Computed properties of Y2InN3 (Immm)

This crystal was derived from Sc2GaN3 (Immm; itself made from ScN by substitution) by replacing Ga by In, then replacing Sc by Y.

The geometry is from PBE (VASP, 520 eV cutoff) under symmetry constraints. Single-point runs followed with the hybrid HSE06 (VASP) and MS2 (VASP). Values from the machine-learned potential PET-OMat-S+D3(BJ) follow a separate relaxation.

Computing times, on virtual CPUs of a shared server
Method | k-points | One run
PBE (VASP) | 8×8×8 | 4.3 min on 1 CPU
MS2 (VASP) | 8×8×8 | 4.6 min on 2 CPUs
HSE06 (VASP) | 4×4×4 | 4.9 min on 16 CPUs
PET-OMat-S+D3(BJ) | n/a | under 1 s on 1 CPU
One run is the wall time to compute the 6-atom cell from scratch, at fixed geometry with those k-points, plus any analysis of its bands, orbitals and charges, which differs between methods.

The crystal is orthorhombic (Immm). Its primitive cell in fractional coordinates:
a, b, c = 3.441, 4.882, 5.894 Å; α, β, γ = 114.47°, 106.97°, 90°
N 0 0.5 0
N 0.3316 0.8316 0.6632
N 0.6684 0.1684 0.3368
Y 0.3347 0.3347 0.6695
Y 0.6653 0.6653 0.3305
In 0 0 0

Y has 6 N at 2.40 to 2.44 Å; In has 6 N at 2.43 to 2.44 Å.

Band gap (eV): PBE gives 1.29, HSE06 gives 2.32, MS2 gives 1.50
Formation energy (eV/atom): PBE gives −1.044, PET-OMat-S+D3(BJ) gives −1.247
Volume per atom (Å³): PBE gives 14.23, PET-OMat-S+D3(BJ) gives 13.88
Bulk modulus (GPa): PBE gives 155, PET-OMat-S+D3(BJ) gives 160
Harmonic-mean electron mass (m_e): PBE gives 0.379, MS2 gives 0.393
Shear modulus (GPa): PBE gives 91, PET-OMat-S+D3(BJ) gives 94
Debye temperature from elasticity (K): PBE gives 510, PET-OMat-S+D3(BJ) gives 517

In PBE the gap is indirect; the valence edge is mainly N p; the conduction edge is mainly Y d.

At 0 K, PBE finds no imaginary vibration at the zone centre.